Relaxed structures: TlInTe5

The In and Tl atoms of TlInTe5 were arranged in different patterns on the sites that they share. All patterns used one cell of 21 atoms with 6 of these sites, and the atoms and the lattice relaxed.

TlInTe5 (I-4), I-4 order with 100% unlike pairs, relaxed in PBEsol:
{"group": "I-4", "cell": {"a": 7.981, "c": 7.355}, "sites": [["In", "2c", 0, 0.5, 0.25], ["Te", "2a", 0, 0, 0], ["Te", "8g", 0.1836, 0.2946, 0.493], ["Tl", "2d", 0, 0.5, 0.75]]}

TlInTe5 (I-4), I-4 order with 33% unlike pairs, relaxed in PBEsol:
{"group": "I-4", "cell": {"a": 7.977, "c": 22.052}, "sites": [["In", "2c", 0, 0.5, 0.25], ["In", "4f", 0, 0.5, 0.084], ["Te", "2a", 0, 0, 0], ["Te", "4e", 0, 0, 0.3334], ["Te", "8g", 0.1801, 0.7025, 0.1671], ["Te", "8g", 0.1835, 0.7057, 0.4968], ["Te", "8g", 0.1873, 0.7098, 0.8339], ["Tl", "2d", 0, 0.5, 0.75], ["Tl", "4f", 0, 0.5, 0.5829]]}
